Relaxed structures: InAlPAs

In InAlPAs, every In atom was replaced by Y, Sb or Tl. Each began in the structure of InAlPAs, and the atoms and the lattice relaxed within its symmetry.

InAlPAs (R3m), relaxed in LDA (VASP):
{"group": "R3m", "cell": {"a": 4.048, "c": 19.949}, "sites": [["Al", "3a", 0, 0, 0.6277], ["As", "3a", 0, 0, 0.5059], ["In", "3a", 0, 0, 0.1216], ["P", "3a", 0, 0, 0.9948]]}

YAlPAs (R3m), held on the lattice of InAlPAs, relaxed in LDA (VASP):
{"group": "R3m", "cell": {"a": 4.048, "c": 19.946}, "sites": [["Al", "3a", 0, 0, 0.3701], ["As", "3a", 0, 0, 0.4883], ["P", "3a", 0, 0, 0.0113], ["Y", "3a", 0, 0, 0.8803]]}
